Relaxed structures: BeO

In BeO, one Be atom in 16 was replaced by Ru or Rh. All runs used one cell of 32 atoms, in which the atoms and the lattice relaxed.

Ru substituting for Be in BeO (P42/mnm), 1 in 16, spin-polarized, relaxed in HSE06 (VASP):
{"group": "Imm2", "cell": {"a": 6.541, "b": 10.974, "c": 6.71}, "sites": [["Be", "2a", 0, 0, 0.8127], ["Be", "2b", 0, 0.5, 0.1678], ["Be", "2b", 0, 0.5, 0.8203], ["Be", "4d", 0, 0.2507, 0.8302], ["Be", "4d", 0, 0.2549, 0.1767], ["Be", "8e", 0.1706, 0.3743, 0.4905], ["Be", "8e", 0.174, 0.1324, 0.512], ["O", "4c", 0.194, 0.5, 0.9928], ["O", "4c", 0.2039, 0, 0.9618], ["O", "4d", 0, 0.1272, 0.6956], ["O", "4d", 0, 0.1563, 0.3474], ["O", "4d", 0, 0.3752, 0.6834], ["O", "4d", 0, 0.3789, 0.3035], ["O", "8e", 0.1846, 0.2473, 0.0054], ["Ru", "2a", 0, 0, 0.1847]]}

Ru substituting for Be in BeO (P42/mnm), 1 in 16, spin-polarized, relaxed in r2SCAN (VASP):
{"group": "Imm2", "cell": {"a": 6.556, "b": 10.999, "c": 6.731}, "sites": [["Be", "2a", 0, 0, 0.8115], ["Be", "2b", 0, 0.5, 0.1688], ["Be", "2b", 0, 0.5, 0.82], ["Be", "4d", 0, 0.2506, 0.83], ["Be", "4d", 0, 0.2546, 0.1772], ["Be", "8e", 0.1713, 0.3742, 0.4909], ["Be", "8e", 0.1744, 0.1323, 0.5117], ["O", "4c", 0.1941, 0.5, 0.993], ["O", "4c", 0.2043, 0, 0.9607], ["O", "4d", 0, 0.1273, 0.6958], ["O", "4d", 0, 0.1563, 0.3476], ["O", "4d", 0, 0.3752, 0.6837], ["O", "4d", 0, 0.3789, 0.3036], ["O", "8e", 0.1848, 0.2474, 0.0055], ["Ru", "2a", 0, 0, 0.1839]]}

Rh substituting for Be in BeO (P42/mnm), 1 in 16, spin-polarized, relaxed in HSE06 (VASP):
{"group": "Imm2", "cell": {"a": 6.567, "b": 10.968, "c": 6.704}, "sites": [["Be", "2a", 0, 0, 0.1838], ["Be", "2b", 0, 0.5, 0.1791], ["Be", "2b", 0, 0.5, 0.8309], ["Be", "4d", 0, 0.2508, 0.1709], ["Be", "4d", 0, 0.2557, 0.8251], ["Be", "8e", 0.1701, 0.3751, 0.5108], ["Be", "8e", 0.1751, 0.132, 0.4872], ["O", "4c", 0.1927, 0.5, 0.0048], ["O", "4c", 0.2076, 0, 0.0403], ["O", "4d", 0, 0.1272, 0.3053], ["O", "4d", 0, 0.1557, 0.6546], ["O", "4d", 0, 0.3752, 0.3164], ["O", "4d", 0, 0.3779, 0.697], ["O", "8e", 0.1846, 0.2471, 0.9952], ["Rh", "2a", 0, 0, 0.8052]]}

Rh substituting for Be in BeO (P42/mnm), 1 in 16, spin-polarized, relaxed in PBEsol (VASP):
{"group": "Imm2", "cell": {"a": 6.581, "b": 10.995, "c": 6.713}, "sites": [["Be", "2a", 0, 0, 0.8165], ["Be", "2b", 0, 0.5, 0.1705], ["Be", "2b", 0, 0.5, 0.8211], ["Be", "4d", 0, 0.2508, 0.8284], ["Be", "4d", 0, 0.2554, 0.1739], ["Be", "8e", 0.1706, 0.3747, 0.4907], ["Be", "8e", 0.1758, 0.131, 0.5124], ["O", "4c", 0.192, 0.5, 0.9964], ["O", "4c", 0.2075, 0, 0.9591], ["O", "4d", 0, 0.127, 0.6942], ["O", "4d", 0, 0.1551, 0.3443], ["O", "4d", 0, 0.3751, 0.684], ["O", "4d", 0, 0.3775, 0.3039], ["O", "8e", 0.1849, 0.2475, 0.0042], ["Rh", "2a", 0, 0, 0.1941]]}

Rh substituting for Be in BeO (P42/mnm), 1 in 16, spin-polarized, relaxed in r2SCAN (VASP):
{"group": "Imm2", "cell": {"a": 6.583, "b": 10.993, "c": 6.721}, "sites": [["Be", "2a", 0, 0, 0.8157], ["Be", "2b", 0, 0.5, 0.17], ["Be", "2b", 0, 0.5, 0.8205], ["Be", "4d", 0, 0.2507, 0.8287], ["Be", "4d", 0, 0.2556, 0.1752], ["Be", "8e", 0.1708, 0.3751, 0.4895], ["Be", "8e", 0.1755, 0.132, 0.5127], ["O", "4c", 0.1929, 0.5, 0.9954], ["O", "4c", 0.2078, 0, 0.9588], ["O", "4d", 0, 0.1272, 0.6948], ["O", "4d", 0, 0.156, 0.3456], ["O", "4d", 0, 0.3752, 0.6838], ["O", "4d", 0, 0.3779, 0.303], ["O", "8e", 0.1848, 0.2471, 0.0049], ["Rh", "2a", 0, 0, 0.1949]]}
